Crystal record: Ba2SnGe5 (Amm2)

This crystal was derived from BaSn3 (P63/mmc) by replacing 83.3% of the Sn by Ge in an ordered pattern.

How was it computed?
LDA: plane-wave DFT (our DFT code), gave the structure
PET-OMAD-S: machine-learned potential, relaxed for itself
r2SCAN: meta-GGA DFT (VASP), at the LDA geometry

Computing times, on virtual CPUs of a shared Intel Xeon (Granite Rapids) server
Method | k-points | One run
LDA (our DFT code) | 6×6×7 | 59 s on 1 CPU
r2SCAN (VASP) | 6×6×7 | not given
PET-OMAD-S | n/a | under 1 s on 1 CPU
One run is the wall time to compute the 8-atom cell from scratch, at fixed geometry with those k-points, plus any analysis of its bands, orbitals and charges, which differs between methods.

The density of states is a broadened average over interpolated bands, and can be 20% or more from the value at the Fermi level itself.

Where are the atoms?
The crystal is orthorhombic, Amm2 (No. 38), with a = 5.115 Å, b = 6.802 Å, c = 11.548 Å. Its sites are Ge 2a (0, 0, 0.1304), 4e (1/2, 0.188, 0.0695), 4d (0, 0.310, 0.4377); Sn 2b (1/2, 0, 0.8582); Ba 2a (0, 0, 0.6588), 2b (1/2, 0, 0.3382).

What does the calculation predict?
Method | Formation energy (eV/atom) | Volume per atom (Å³) | Bulk modulus (GPa) | Density of states within 0.4 eV of E_F (states/eV per atom)
LDA | −0.443 | 25.11 | n/a | 0.34
PET-OMAD-S | −0.411 | 25.73 | 36 | n/a
r2SCAN | n/a | n/a | n/a | 0.30

It has no band gap in LDA.

What is known of its stability?
At 0 K, PET-OMAD-S finds no imaginary vibration in a supercell of 64 atoms. Its LDA energy of mixing from BaSn3 and BaGe3 in the P63/mmc structure is +23 meV/atom.